Relaxed structures: Ge

In pure Ge, a fraction x of the Ge atoms was replaced by Sn. Every composition used one cell of 8 atoms, and the atoms and the lattice relaxed.

Sn5Ge3 (P-43m), relaxed in PBE (Quantum ESPRESSO):
{"group": "P-43m", "cell": {"a": 6.318}, "sites": [["Ge", "3d", 0, 0, 0.5], ["Sn", "1b", 0.5, 0.5, 0.5], ["Sn", "4e", 0.2424, 0.2424, 0.7576]]}
